Relaxed structures: SrF2

Biaxial strain was applied to SrF2 in the (110) plane. Positive strain is tensile. The atoms and the rest of the lattice relaxed, so that the only stress is the imposed one.

SrF2 (Fm-3m), -1.2% biaxial strain in the (110) plane, relaxed in PBEsol (VASP):
{"group": "Immm", "cell": {"a": 4.029, "b": 4.121, "c": 5.698}, "sites": [["F", "4j", 0, 0.5, 0.2478], ["Sr", "2a", 0, 0, 0]]}

SrF2 (Fm-3m), +1.2% biaxial strain in the (110) plane, relaxed in PBEsol (VASP):
{"group": "Immm", "cell": {"a": 4.036, "b": 4.127, "c": 5.837}, "sites": [["F", "4j", 0, 0.5, 0.248], ["Sr", "2a", 0, 0, 0]]}

SrF2 (Fm-3m), +2.4% biaxial strain in the (110) plane, relaxed in PBEsol (VASP):
{"group": "Immm", "cell": {"a": 3.997, "b": 4.176, "c": 5.906}, "sites": [["F", "4j", 0, 0.5, 0.2464], ["Sr", "2a", 0, 0, 0]]}

SrF2 (Fm-3m), +2.4% biaxial strain in the (110) plane, other dimensions held, relaxed in PBEsol (VASP):
{"group": "Immm", "cell": {"a": 4.078, "b": 4.176, "c": 5.906}, "sites": [["F", "4j", 0, 0.5, 0.2483], ["Sr", "2a", 0, 0, 0]]}
